Relaxed structures: SnSi2O6

A uniaxial stress strained SnSi2O6 along [100]. Positive strain is tensile. Indices refer to the conventional cell of the ordered crystal (C2). The atoms and the rest of the lattice relaxed, so that the only stress is the imposed one.

SnSi2O6 (C2), +0.5% uniaxial strain along [100], relaxed in PBE (VASP):
{"group": "C2", "cell": {"a": 9.41, "b": 4.96, "c": 5.756, "beta": 90.72}, "sites": [["O", "4c", 0.0773, 0.6884, 0.7555], ["O", "4c", 0.1459, 0.2292, 0.1387], ["O", "4c", 0.2273, 0.0827, 0.5691], ["Si", "4c", 0.2333, 0.7691, 0.6568], ["Sn", "2a", 0, 0.461, 0]]}

SnSi2O6 (C2), +1% uniaxial strain along [100], relaxed in PBE (VASP):
{"group": "C2", "cell": {"a": 9.456, "b": 4.957, "c": 5.746, "beta": 90.69}, "sites": [["O", "4c", 0.0788, 0.6886, 0.757], ["O", "4c", 0.145, 0.229, 0.1397], ["O", "4c", 0.2278, 0.083, 0.5697], ["Si", "4c", 0.2338, 0.7691, 0.6572], ["Sn", "2a", 0, 0.4606, 0]]}

SnSi2O6 (C2), +1% uniaxial strain along [100], other dimensions held, relaxed in PBE (VASP):
{"group": "C2", "cell": {"a": 9.456, "b": 4.964, "c": 5.765, "beta": 90.76}, "sites": [["O", "4c", 0.0791, 0.6887, 0.7574], ["O", "4c", 0.1447, 0.2303, 0.1401], ["O", "4c", 0.2277, 0.0814, 0.5682], ["Si", "4c", 0.234, 0.7686, 0.6572], ["Sn", "2a", 0, 0.462, 0]]}
